Trigonal NbVSe4 from first principles

NbVSe4 was derived from TaSe2 (R3m) by replacing Ta by V, then making a 1 + 1 superlattice of V and Nb (0001) planes.

r2SCAN+D3(BJ): meta-GGA DFT (VASP), gave the structure
HSE06+D3(BJ): hybrid DFT (VASP), at the r2SCAN+D3(BJ) geometry
rev-vdW-DF2: plane-wave DFT (VASP), relaxed for itself
v2-sregTM: meta-GGA DFT (VASP), at the r2SCAN+D3(BJ) geometry

Computing times, on virtual CPUs of a shared Intel Xeon server
Method | k-points | One run
r2SCAN+D3(BJ) (VASP) | 13×13×13 | not given
rev-vdW-DF2 (VASP) | 13×13×13 | not given
v2-sregTM (VASP) | 13×13×13 | not given
HSE06+D3(BJ) (VASP) | 7×7×7 | not given
PBEsol+DMFT (w2dynamics) | 12×12×12 | 15 min on 8 CPUs
One run is the wall time to compute the 6-atom cell from scratch, at fixed geometry with those k-points, plus any analysis of its bands, orbitals and charges, which differs between methods. DMFT's k-points and times are for primitive cells, which can have fewer atoms, and one run covers its bands and all the iterations of its loop.

r2SCAN+D3(BJ) tends to overstate a metal's moments. v2-sregTM is a simplified and regularised form of Tao and Mo's meta-GGA. The density of states is a broadened average over interpolated bands, and can be 20% or more from the value at the Fermi level itself. The spins were started parallel, and another order may lie lower.

The crystal is trigonal, R3m (No. 160, hexagonal axes), with a = 3.419 Å, c = 37.381 Å. Its sites are Se 3a (0, 0, 0.7114), 3a (0, 0, 0.5416), 3a (0, 0, 0.4586), 3a (0, 0, 0.2886); Nb 3a (0, 0, 0.0000); V 3a (0, 0, 0.8336).

Method | Formation energy (eV/atom) | Spin moment per atom (μB) | Volume per atom (Å³) | Density of states within 0.4 eV of E_F (states/eV per atom)
r2SCAN+D3(BJ) | −0.889 | 0.19 | 21.03 | 0.42
HSE06+D3(BJ) | n/a | 0.26 | n/a | n/a
rev-vdW-DF2 | −0.780 | 0.12 | 20.54 | 0.54
v2-sregTM | n/a | 0.15 | n/a | 0.50

It has no band gap in r2SCAN+D3(BJ), and the states at the Fermi level are mainly Nb d and V d. Dynamical mean-field theory (PBEsol+DMFT in w2dynamics; U = 3 eV and J = 0.48 eV on Nb d; U = 4.9 eV and J = 0.64 eV on V d; a static U of 3 eV on Se p) describes the paramagnet at 600 K. Such results depend on U and J, and some true Mott insulators stay metals. The paramagnet is a metal whose quasiparticles are damped, so its mass enhancement is rough. It has a mass enhancement of 1.5 and no large unscreened d moment.